Relaxed structures: Sr2CaIr

Films of Sr2CaIr with (010) faces were cut to different thicknesses. Each has the bulk's composition, and bare surfaces. Indices refer to the conventional cell of the ordered crystal (Pnma). The in-plane lattice was held at the bulk's, and all atoms relaxed.

Sr2CaIr (Pnma), relaxed in r2SCAN+SOC:
{"group": "Pnma", "cell": {"a": 7.92, "b": 9.852, "c": 6.9}, "sites": [["Ca", "4c", 0.0554, 0.25, 0.6635], ["Ir", "4c", 0.1274, 0.75, 0.9797], ["Sr", "8d", 0.1648, 0.0695, 0.171]]}

The (010) surface of Sr2CaIr (Pnma), 4.8 Å film, relaxed in r2SCAN:
8
Lattice="6.9052 0 0 0 7.902 0 0 0 16.5205" pbc="T T F"
Sr 1.351 1.254 6.492
Sr 2.102 5.205 6.492
Ca 4.786 0.507 8.26
Ir 3.075 2.971 8.26
Ca 5.571 4.458 8.26
Ir 0.378 6.922 8.26
Sr 1.351 1.254 10.029
Sr 2.102 5.205 10.029

The (010) surface of Sr2CaIr (Pnma), 4.8 Å film, relaxed in PBEsol:
8
Lattice="6.7664 0 0 0 7.808 0 0 0 16.5205" pbc="T T F"
Sr 1.292 1.252 6.502
Sr 2.091 5.156 6.502
Ca 4.648 0.472 8.26
Ir 2.991 2.939 8.26
Ca 5.501 4.376 8.26
Ir 0.392 6.843 8.26
Sr 1.292 1.252 10.019
Sr 2.091 5.156 10.019

The (010) surface of Sr2CaIr (Pnma), 4.8 Å film, relaxed in r2SCAN+SOC:
8
Lattice="6.9028 0 0 0 7.9185 0 0 0 16.5205" pbc="T T F"
Sr 1.346 1.259 6.489
Sr 2.106 5.218 6.489
Ca 4.779 0.504 8.26
Ir 3.072 2.978 8.26
Ca 5.575 4.463 8.26
Ir 0.379 6.937 8.26
Sr 1.346 1.259 10.032
Sr 2.106 5.218 10.032

The (010) surface of Sr2CaIr (Pnma), 9.7 Å film, relaxed in r2SCAN:
16
Lattice="6.9052 0 0 0 7.902 0 0 0 21.3602" pbc="T T F"
Sr 1.369 1.311 6.596
Sr 2.083 5.262 6.596
Ca 4.783 0.543 7.902
Ca 5.575 4.494 7.902
Ir 3.233 2.946 8.383
Ir 0.22 6.897 8.383
Sr 1.342 1.205 10.152
Sr 2.111 5.156 10.152
Sr 4.794 2.746 11.208
Sr 5.563 6.697 11.208
Ir 6.686 1.005 12.977
Ir 3.672 4.956 12.977
Ca 1.33 3.408 13.458
Ca 2.122 7.359 13.458
Sr 4.822 2.64 14.765
Sr 5.536 6.591 14.765

The (010) surface of Sr2CaIr (Pnma), 9.7 Å film, relaxed in PBEsol:
16
Lattice="6.7664 0 0 0 7.808 0 0 0 21.3602" pbc="T T F"
Sr 1.31 1.272 6.616
Sr 2.074 5.176 6.616
Ca 4.642 0.491 7.968
Ca 5.508 4.395 7.968
Ir 3.136 2.91 8.398
Ir 0.247 6.814 8.398
Sr 1.274 1.223 10.149
Sr 2.109 5.127 10.149
Sr 4.657 2.681 11.211
Sr 5.492 6.585 11.211
Ir 6.519 0.994 12.962
Ir 3.63 4.898 12.962
Ca 1.259 3.413 13.392
Ca 2.125 7.317 13.392
Sr 4.693 2.632 14.744
Sr 5.457 6.536 14.744

The (010) surface of Sr2CaIr (Pnma), 9.7 Å film, relaxed in r2SCAN+SOC:
16
Lattice="6.9028 0 0 0 7.9185 0 0 0 21.3602" pbc="T T F"
Sr 1.363 1.313 6.592
Sr 2.088 5.272 6.592
Ca 4.777 0.542 7.903
Ca 5.577 4.501 7.903
Ir 3.231 2.951 8.381
Ir 0.221 6.91 8.381
Sr 1.339 1.208 10.152
Sr 2.112 5.167 10.152
Sr 4.791 2.752 11.209
Sr 5.563 6.711 11.209
Ir 6.682 1.008 12.98
Ir 3.672 4.968 12.98
Ca 1.326 3.418 13.458
Ca 2.125 7.377 13.458
Sr 4.815 2.646 14.768
Sr 5.539 6.605 14.768

The (010) surface of Sr2CaIr (Pnma), 14.5 Å film, relaxed in r2SCAN:
24
Lattice="6.9052 0 0 0 7.902 0 0 0 26.2" pbc="T T F"
Sr 1.368 1.194 6.506
Sr 2.085 5.145 6.506
Ca 4.743 0.479 7.943
Ca 5.614 4.43 7.943
Ir 3.222 2.928 8.356
Ir 0.231 6.879 8.356
Sr 1.199 1.324 10.012
Sr 2.254 5.275 10.012
Sr 4.66 2.681 11.291
Sr 5.698 6.632 11.291
Ir 6.765 1.042 13.1
Ca 1.15 3.533 13.1
Ir 3.593 4.993 13.1
Ca 2.302 7.484 13.1
Sr 4.66 2.681 14.909
Sr 5.698 6.632 14.909
Sr 1.199 1.324 16.188
Sr 2.254 5.275 16.188
Ir 3.222 2.928 17.844
Ir 0.231 6.879 17.844
Ca 4.743 0.479 18.257
Ca 5.614 4.43 18.257
Sr 1.368 1.194 19.694
Sr 2.085 5.145 19.694

The (010) surface of Sr2CaIr (Pnma), 14.5 Å film, relaxed in PBEsol:
24
Lattice="6.7664 0 0 0 7.808 0 0 0 26.2" pbc="T T F"
Sr 1.314 1.202 6.581
Sr 2.07 5.106 6.581
Ca 4.613 0.449 8.03
Ca 5.537 4.353 8.03
Ir 3.129 2.901 8.41
Ir 0.254 6.804 8.41
Sr 1.159 1.313 10.066
Sr 2.224 5.217 10.066
Sr 4.55 2.635 11.306
Sr 5.6 6.539 11.306
Ir 6.603 1.018 13.1
Ca 1.089 3.515 13.1
Ir 3.546 4.922 13.1
Ca 2.294 7.419 13.1
Sr 4.55 2.635 14.894
Sr 5.6 6.539 14.894
Sr 1.159 1.313 16.134
Sr 2.224 5.217 16.134
Ir 3.129 2.901 17.79
Ir 0.254 6.804 17.79
Ca 4.613 0.449 18.17
Ca 5.537 4.353 18.17
Sr 1.314 1.202 19.619
Sr 2.07 5.106 19.619

The (010) surface of Sr2CaIr (Pnma), 14.5 Å film, relaxed in r2SCAN+SOC:
24
Lattice="6.9028 0 0 0 7.9185 0 0 0 26.2" pbc="T T F"
Sr 1.362 1.197 6.502
Sr 2.089 5.156 6.502
Ca 4.737 0.478 7.943
Ca 5.617 4.437 7.943
Ir 3.219 2.933 8.354
Ir 0.232 6.892 8.354
Sr 1.194 1.328 10.012
Sr 2.257 5.287 10.012
Sr 4.655 2.687 11.289
Sr 5.699 6.646 11.289
Ir 6.761 1.047 13.1
Ca 1.148 3.544 13.1
Ir 3.593 5.006 13.1
Ca 2.304 7.503 13.1
Sr 4.655 2.687 14.911
Sr 5.699 6.646 14.911
Sr 1.194 1.328 16.188
Sr 2.257 5.287 16.188
Ir 3.219 2.933 17.846
Ir 0.232 6.892 17.846
Ca 4.737 0.478 18.257
Ca 5.617 4.437 18.257
Sr 1.362 1.197 19.698
Sr 2.089 5.156 19.698
